Relaxed structures: AuSn

In AuSn, every Sn atom was replaced by Cu, Zn, Pd or Ag. Each began in the structure of AuSn, and the atoms and the lattice relaxed within its symmetry.

AuCu (P63/mmc), unstable to distortion according to a learned potential, relaxed in PBEsol (VASP):
{"group": "P6_3/mmc", "cell": {"a": 3.751, "c": 5.488}, "sites": [["Au", "2a", 0, 0, 0], ["Cu", "2c", "1/3", "2/3", 0.25]]}

AuPd (P63/mmc), unstable to distortion according to a learned potential, relaxed in PBEsol (VASP):
{"group": "P6_3/mmc", "cell": {"a": 3.942, "c": 5.525}, "sites": [["Au", "2a", 0, 0, 0], ["Pd", "2c", "1/3", "2/3", 0.25]]}

AuAg (P63/mmc), unstable to distortion according to a learned potential, relaxed in PBEsol (VASP):
{"group": "P6_3/mmc", "cell": {"a": 4.133, "c": 5.422}, "sites": [["Ag", "2c", "1/3", "2/3", 0.25], ["Au", "2a", 0, 0, 0]]}

AuZn (P63/mmc), held on the lattice of AuSn, relaxed in PBEsol (VASP):
{"group": "P6_3/mmc", "cell": {"a": 4.33, "c": 5.552}, "sites": [["Au", "2a", 0, 0, 0], ["Zn", "2c", "1/3", "2/3", 0.25]]}
